Relaxed structures: Al2CO

Hydrostatic pressure was applied to Al2CO. The atoms and the lattice relaxed at each pressure.

Al2CO (P-6m2), relaxed in PBEsol (VASP):
{"group": "P-6m2", "cell": {"a": 3.454, "c": 4.066}, "sites": [["Al", "1a", 0, 0, 0], ["Al", "1f", "2/3", "1/3", 0.5], ["C", "1b", 0, 0, 0.5], ["O", "1e", "2/3", "1/3", 0]]}

Al2CO (P-6m2), at 3 GPa, relaxed in PBEsol (VASP):
{"group": "P-6m2", "cell": {"a": 3.433, "c": 4.05}, "sites": [["Al", "1a", 0, 0, 0], ["Al", "1f", "2/3", "1/3", 0.5], ["C", "1b", 0, 0, 0.5], ["O", "1e", "2/3", "1/3", 0]]}

Al2CO (P-6m2), at 3 GPa, relaxed in r2SCAN (VASP):
{"group": "P-6m2", "cell": {"a": 3.422, "c": 4.036}, "sites": [["Al", "1a", 0, 0, 0], ["Al", "1f", "2/3", "1/3", 0.5], ["C", "1b", 0, 0, 0.5], ["O", "1e", "2/3", "1/3", 0]]}

Al2CO (P-6m2), at 3 GPa, relaxed in LDA (CP2K):
{"group": "P-6m2", "cell": {"a": 3.395, "c": 4.002}, "sites": [["Al", "1a", 0, 0, 0], ["Al", "1f", "2/3", "1/3", 0.5], ["C", "1b", 0, 0, 0.5], ["O", "1e", "2/3", "1/3", 0]]}

Al2CO (P-6m2), at 6 GPa, relaxed in PBEsol (VASP):
{"group": "P-6m2", "cell": {"a": 3.413, "c": 4.034}, "sites": [["Al", "1a", 0, 0, 0], ["Al", "1f", "2/3", "1/3", 0.5], ["C", "1b", 0, 0, 0.5], ["O", "1e", "2/3", "1/3", 0]]}

Al2CO (P-6m2), at 6 GPa, relaxed in r2SCAN (VASP):
{"group": "P-6m2", "cell": {"a": 3.404, "c": 4.02}, "sites": [["Al", "1a", 0, 0, 0], ["Al", "1f", "2/3", "1/3", 0.5], ["C", "1b", 0, 0, 0.5], ["O", "1e", "2/3", "1/3", 0]]}

Al2CO (P-6m2), at 6 GPa, relaxed in LDA (CP2K):
{"group": "P-6m2", "cell": {"a": 3.377, "c": 3.986}, "sites": [["Al", "1a", 0, 0, 0], ["Al", "1f", "2/3", "1/3", 0.5], ["C", "1b", 0, 0, 0.5], ["O", "1e", "2/3", "1/3", 0]]}

Al2CO (P-6m2), at 9 GPa, relaxed in PBEsol (VASP):
{"group": "P-6m2", "cell": {"a": 3.395, "c": 4.018}, "sites": [["Al", "1a", 0, 0, 0], ["Al", "1f", "2/3", "1/3", 0.5], ["C", "1b", 0, 0, 0.5], ["O", "1e", "2/3", "1/3", 0]]}

Al2CO (P-6m2), at 9 GPa, relaxed in r2SCAN (VASP):
{"group": "P-6m2", "cell": {"a": 3.387, "c": 4.006}, "sites": [["Al", "1a", 0, 0, 0], ["Al", "1f", "2/3", "1/3", 0.5], ["C", "1b", 0, 0, 0.5], ["O", "1e", "2/3", "1/3", 0]]}

Al2CO (P-6m2), at 9 GPa, relaxed in LDA (CP2K):
{"group": "P-6m2", "cell": {"a": 3.359, "c": 3.972}, "sites": [["Al", "1a", 0, 0, 0], ["Al", "1f", "2/3", "1/3", 0.5], ["C", "1b", 0, 0, 0.5], ["O", "1e", "2/3", "1/3", 0]]}
